Computed properties of Cs3BrCl2 (Cmcm)

This crystal was modelled from CsI (P63/mmc) by replacing I by Cl, then replacing 33.3% of the Cl by Br in an ordered pattern.

How was it computed?
We optimised the atoms and lattice with plane-wave r2SCAN, keeping the symmetry. We then ran the hybrid HSE06 on the result. For comparison we relaxed it with PBEsol.

Computing times, on virtual CPUs of a shared AMD EPYC server
Method | k-points | One run
r2SCAN | 4×4×3 | 89 s on 1 CPU
PBEsol | 4×4×3 | 43 s on 1 CPU
HSE06 | 2×2×2 | 61 s on 1 CPU
One run is the wall time to compute the 12-atom cell from scratch, at fixed geometry with those k-points, plus any analysis of its bands, orbitals and charges, which differs between methods.

The formation energy's elemental references include the Br2 molecule.

Where are the atoms?
The crystal is orthorhombic (Cmcm). Its primitive cell in fractional coordinates:
a, b, c = 8.458, 8.484, 8.63 Å; α, β, γ = 90°, 90°, 119.9°
Br 0.3397 0 0.25
Br 0.6603 0 0.75
Cl 0.6671 0.6708 0.25
Cl 0.9963 0.3292 0.25
Cl 0.0037 0.6708 0.75
Cl 0.3329 0.3292 0.75
Cs 0 0 0
Cs 0.3249 0.6498 0
Cs 0.6751 0.3502 0
Cs 0 0 0.5
Cs 0.3249 0.6498 0.5
Cs 0.6751 0.3502 0.5

What is known of its stability?
At 0 K, r2SCAN finds no imaginary vibration at the zone centre. Its r2SCAN energy of mixing from CsCl and CsBr in the P63/mmc structure is +3 meV/atom.

What does the calculation predict?
Band gap (eV): r2SCAN gives 5.07, HSE06 gives 5.65, PBEsol gives 4.50
Formation energy (eV/atom): r2SCAN gives −2.179, PBEsol gives −1.960
Volume per atom (Å³): r2SCAN gives 44.74, PBEsol gives 42.65
Mean static permittivity: r2SCAN gives 5.5, PBEsol gives 6.2
Bulk modulus (GPa): PBEsol gives 13

In r2SCAN the gap is direct in this ordered cell; the valence edge is mainly Br p; the conduction edge is mainly Cs s.